Relaxed structures: Au2Ag7InSn2

One point defect at a time was put into Au2Ag7InSn2: In vacancy; Au vacancy (next to 6 Ag and 6 Au); N interstitial. The perfect cell has 48 atoms. Its lattice was held, and the atoms relaxed.

Au2Ag7InSn2 (P3m1), relaxed in r2SCAN:
{"group": "P3m1", "cell": {"a": 3.079, "c": 28.236}, "sites": [["Ag", "1a", 0, 0, 0.4998], ["Ag", "1a", 0, 0, 0.8372], ["Ag", "1c", "2/3", "1/3", 0.0833], ["Ag", "1c", "2/3", "1/3", 0.2427], ["Ag", "1c", "2/3", "1/3", 0.4202], ["Ag", "1c", "2/3", "1/3", 0.5795], ["Ag", "1c", "2/3", "1/3", 0.7576], ["Au", "1a", 0, 0, 0.163], ["Au", "1c", "2/3", "1/3", 0.9175], ["In", "1a", 0, 0, 0.9996], ["Sn", "1a", 0, 0, 0.331], ["Sn", "1a", 0, 0, 0.6687]]}

Au2Ag7InSn2 (P3m1), relaxed in PBEsol:
{"group": "P3m1", "cell": {"a": 3.031, "c": 28.04}, "sites": [["Ag", "1a", 0, 0, 0.4999], ["Ag", "1a", 0, 0, 0.8364], ["Ag", "1c", "2/3", "1/3", 0.0834], ["Ag", "1c", "2/3", "1/3", 0.2436], ["Ag", "1c", "2/3", "1/3", 0.4201], ["Ag", "1c", "2/3", "1/3", 0.5798], ["Ag", "1c", "2/3", "1/3", 0.7566], ["Au", "1a", 0, 0, 0.1635], ["Au", "1c", "2/3", "1/3", 0.9169], ["In", "1a", 0, 0, 0.9999], ["Sn", "1a", 0, 0, 0.3315], ["Sn", "1a", 0, 0, 0.6683]]}

A neutral In vacancy in Au2Ag7InSn2 (P3m1), 48-atom cell, relaxed in r2SCAN:
{"group": "P3", "cell": {"a": 6.158, "c": 28.236}, "sites": [["Ag", "1a", 0, 0, 0.0803], ["Ag", "1a", 0, 0, 0.2393], ["Ag", "1a", 0, 0, 0.4188], ["Ag", "1a", 0, 0, 0.5802], ["Ag", "1a", 0, 0, 0.7606], ["Ag", "1c", "2/3", "1/3", 0.4994], ["Ag", "1c", "2/3", "1/3", 0.8386], ["Ag", "3d", 0.0014, 0.5003, 0.5796], ["Ag", "3d", 0.0016, 0.5005, 0.4194], ["Ag", "3d", 0.1602, 0.3376, 0.84], ["Ag", "3d", 0.1652, 0.8338, 0.4994], ["Ag", "3d", 0.4931, 0.4851, 0.0796], ["Ag", "3d", 0.4955, 0.4954, 0.7596], ["Ag", "3d", 0.4966, 0.4944, 0.2402], ["Au", "1a", 0, 0, 0.919], ["Au", "1c", "2/3", "1/3", 0.1599], ["Au", "3d", 0.1601, 0.3363, 0.1598], ["Au", "3d", 0.489, 0.4726, 0.9208], ["In", "3d", 0.1362, 0.3363, 0.9986], ["Sn", "1c", "2/3", "1/3", 0.3314], ["Sn", "1c", "2/3", "1/3", 0.6678], ["Sn", "3d", 0.1663, 0.3331, 0.6703], ["Sn", "3d", 0.1664, 0.3331, 0.3283]]}

A neutral In vacancy in Au2Ag7InSn2 (P3m1), 48-atom cell, relaxed in PBEsol:
{"group": "P3", "cell": {"a": 6.063, "c": 28.04}, "sites": [["Ag", "1a", 0, 0, 0.0805], ["Ag", "1a", 0, 0, 0.241], ["Ag", "1a", 0, 0, 0.4191], ["Ag", "1a", 0, 0, 0.5801], ["Ag", "1a", 0, 0, 0.7587], ["Ag", "1c", "2/3", "1/3", 0.4995], ["Ag", "1c", "2/3", "1/3", 0.8376], ["Ag", "3d", 0.0006, 0.5051, 0.7582], ["Ag", "3d", 0.0006, 0.4999, 0.4193], ["Ag", "3d", 0.0007, 0.4998, 0.5799], ["Ag", "3d", 0.1582, 0.3355, 0.8386], ["Ag", "3d", 0.1655, 0.8331, 0.4995], ["Ag", "3d", 0.4876, 0.4814, 0.0806], ["Ag", "3d", 0.4956, 0.495, 0.2414], ["Au", "1a", 0, 0, 0.9186], ["Au", "1c", "2/3", "1/3", 0.161], ["Au", "3d", 0.1585, 0.3344, 0.1608], ["Au", "3d", 0.4834, 0.4718, 0.9192], ["In", "3d", 0.1121, 0.3347, 0.9991], ["Sn", "1c", "2/3", "1/3", 0.3309], ["Sn", "1c", "2/3", "1/3", 0.6683], ["Sn", "3d", 0.1663, 0.3331, 0.3296], ["Sn", "3d", 0.1663, 0.3331, 0.6693]]}

A neutral Au vacancy (next to 6 Ag and 6 Au) in Au2Ag7InSn2 (P3m1), 48-atom cell, relaxed in r2SCAN:
{"group": "P3m1", "cell": {"a": 6.158, "c": 28.236}, "sites": [["Ag", "1a", 0, 0, 0.4992], ["Ag", "1a", 0, 0, 0.8377], ["Ag", "1b", "1/3", "2/3", 0.0833], ["Ag", "1b", "1/3", "2/3", 0.2424], ["Ag", "1b", "1/3", "2/3", 0.4193], ["Ag", "1b", "1/3", "2/3", 0.5791], ["Ag", "1b", "1/3", "2/3", 0.7583], ["Ag", "3d", 0, 0.5, 0.4991], ["Ag", "3d", 0.3246, 0.1623, 0.0863], ["Ag", "3d", 0.3248, 0.1624, 0.2387], ["Ag", "3d", 0.3319, 0.166, 0.4191], ["Ag", "3d", 0.3326, 0.1663, 0.5793], ["Ag", "3d", 0.3347, 0.1674, 0.7583], ["Ag", "3d", 0.5001, 0.0002, 0.8384], ["Au", "1b", "1/3", "2/3", 0.919], ["Au", "3d", 0.0046, 0.5023, 0.1626], ["Au", "3d", 0.3306, 0.1653, 0.9187], ["In", "1a", 0, 0, 0.0021], ["In", "3d", 0.5011, 0.0022, 0.001], ["Sn", "1a", 0, 0, 0.3249], ["Sn", "1a", 0, 0, 0.6697], ["Sn", "3d", 0.0001, 0.5, 0.6686], ["Sn", "3d", 0.5003, 0.0006, 0.3304]]}

A neutral Au vacancy (next to 6 Ag and 6 Au) in Au2Ag7InSn2 (P3m1), 48-atom cell, relaxed in PBEsol:
{"group": "P3m1", "cell": {"a": 6.063, "c": 28.04}, "sites": [["Ag", "1a", 0, 0, 0.4993], ["Ag", "1a", 0, 0, 0.8371], ["Ag", "1b", "1/3", "2/3", 0.0838], ["Ag", "1b", "1/3", "2/3", 0.2431], ["Ag", "1b", "1/3", "2/3", 0.4191], ["Ag", "1b", "1/3", "2/3", 0.5794], ["Ag", "1b", "1/3", "2/3", 0.7573], ["Ag", "3d", 0.3261, 0.1631, 0.0861], ["Ag", "3d", 0.3262, 0.1631, 0.2402], ["Ag", "3d", 0.3325, 0.1662, 0.4189], ["Ag", "3d", 0.333, 0.1665, 0.5795], ["Ag", "3d", 0.3341, 0.1671, 0.7573], ["Ag", "3d", 0.5, 0, 0.4992], ["Ag", "3d", 0.5001, 0.0001, 0.8375], ["Au", "1b", "1/3", "2/3", 0.9183], ["Au", "3d", 0.0026, 0.5013, 0.1632], ["Au", "3d", 0.3318, 0.1659, 0.9181], ["In", "1a", 0, 0, 0.0021], ["In", "3d", 0.5008, 0.0016, 0.0013], ["Sn", "1a", 0, 0, 0.3268], ["Sn", "1a", 0, 0, 0.6689], ["Sn", "3d", 0, 0.5, 0.6683], ["Sn", "3d", 0.5003, 0.0005, 0.3307]]}

A neutral N interstitial in Au2Ag7InSn2 (P3m1), 48-atom cell, relaxed in r2SCAN:
{"group": "P3m1", "cell": {"a": 6.158, "c": 28.236}, "sites": [["Ag", "1b", "1/3", "2/3", 0.5048], ["Ag", "1b", "1/3", "2/3", 0.8376], ["Ag", "1c", "2/3", "1/3", 0.0823], ["Ag", "1c", "2/3", "1/3", 0.236], ["Ag", "1c", "2/3", "1/3", 0.4216], ["Ag", "1c", "2/3", "1/3", 0.5829], ["Ag", "1c", "2/3", "1/3", 0.7581], ["Ag", "3d", 0.1655, 0.331, 0.5823], ["Ag", "3d", 0.166, 0.3321, 0.2413], ["Ag", "3d", 0.1673, 0.3346, 0.7582], ["Ag", "3d", 0.169, 0.338, 0.0812], ["Ag", "3d", 0.1762, 0.3524, 0.4255], ["Ag", "3d", 0.3338, 0.1669, 0.8372], ["Ag", "3d", 0.3374, 0.1687, 0.5027], ["Au", "1b", "1/3", "2/3", 0.1623], ["Au", "1c", "2/3", "1/3", 0.9172], ["Au", "3d", 0.1659, 0.3318, 0.9171], ["Au", "3d", 0.3255, 0.1627, 0.1603], ["In", "1b", "1/3", "2/3", 0.998], ["In", "3d", 0.3338, 0.1669, 0.9989], ["N", "1a", 0, 0, 0.3684], ["Sn", "1b", "1/3", "2/3", 0.3295], ["Sn", "1b", "1/3", "2/3", 0.6698], ["Sn", "3d", 0.3332, 0.1666, 0.6706], ["Sn", "3d", 0.3398, 0.1699, 0.327]]}

A neutral N interstitial in Au2Ag7InSn2 (P3m1), 48-atom cell, relaxed in PBEsol:
{"group": "P3m1", "cell": {"a": 6.063, "c": 28.04}, "sites": [["Ag", "1b", "1/3", "2/3", 0.5045], ["Ag", "1b", "1/3", "2/3", 0.8367], ["Ag", "1c", "2/3", "1/3", 0.0822], ["Ag", "1c", "2/3", "1/3", 0.2374], ["Ag", "1c", "2/3", "1/3", 0.4211], ["Ag", "1c", "2/3", "1/3", 0.583], ["Ag", "1c", "2/3", "1/3", 0.7572], ["Ag", "3d", 0.1657, 0.3314, 0.5823], ["Ag", "3d", 0.1666, 0.3333, 0.2421], ["Ag", "3d", 0.1671, 0.3342, 0.7572], ["Ag", "3d", 0.1684, 0.3369, 0.0815], ["Ag", "3d", 0.1756, 0.3512, 0.4253], ["Ag", "3d", 0.3335, 0.1668, 0.8364], ["Ag", "3d", 0.3377, 0.1688, 0.5027], ["Au", "1b", "1/3", "2/3", 0.1626], ["Au", "1c", "2/3", "1/3", 0.9167], ["Au", "3d", 0.1662, 0.3324, 0.9166], ["Au", "3d", 0.3277, 0.1639, 0.1609], ["In", "1b", "1/3", "2/3", 0.9985], ["In", "3d", 0.3337, 0.1669, 0.9991], ["N", "1a", 0, 0, 0.3709], ["Sn", "1b", "1/3", "2/3", 0.3327], ["Sn", "1b", "1/3", "2/3", 0.6694], ["Sn", "3d", 0.3332, 0.1666, 0.6701], ["Sn", "3d", 0.3402, 0.1701, 0.3268]]}
